Crystal record: Li2InGaO4 (P2/m)

Li2InGaO4 was built from Cu2InAlO4 (P2/m; itself made from CuInO2 by substitution) by replacing Al by Ga, then replacing Cu by Li.

Structure relaxed by PBEsol in the program VASP. Relaxed separately: the machine-learned potential MACE-MPA-0.

Computing times, on virtual CPUs of a shared server
Method | k-points | One run
PBEsol (VASP) | 5×8×4 | 68 s on 1 CPU
MACE-MPA-0 | n/a | under 1 s on 1 CPU
One run is the wall time to compute the 8-atom cell from scratch, at fixed geometry with those k-points, plus any analysis of its bands, orbitals and charges, which differs between methods.

The cell's proportions changed by 99% as it relaxed.

The crystal is monoclinic (P2/m). Its primitive cell in POSCAR format:
Li2InGaO4
1.0
5.024 0 1.7034
0 3.0464 0
0.1209 0 5.214
O Ga Li In
4 1 2 1
Direct
0.7318 0 0.7354
0.2682 0 0.2646
0.271 0.5 0.7308
0.729 0.5 0.2692
0.5 0 0.5
0 0 0
0.5 0.5 0
0 0.5 0.5

Li has 6 O at 2.14 to 2.30 Å; In has 6 O at 2.16 to 2.17 Å; Ga has 6 O at 2.01 to 2.06 Å.

Property | Method and value
Band gap (eV) | PBEsol gives 2.81
Formation energy (eV/atom) | PBEsol gives −1.907, MACE-MPA-0 gives −1.938
Volume per atom (Å³) | PBEsol gives 9.90, MACE-MPA-0 gives 10.23
Bulk modulus (GPa) | PBEsol gives 116, MACE-MPA-0 gives 107
Harmonic-mean electron mass (m_e) | PBEsol gives 0.354
Long-wavelength refractive index | PBEsol gives 2.00
Shear modulus (GPa) | PBEsol gives 63, MACE-MPA-0 gives 59

In PBEsol the gap is direct; the valence edge is mainly O p; the conduction edge is mainly O s, In s and Ga s.

At 0 K, PBEsol finds no imaginary vibration at the zone centre, though MACE-MPA-0 finds it unstable, with imaginary vibration in a supercell of 64 atoms (down to 36i cm⁻¹).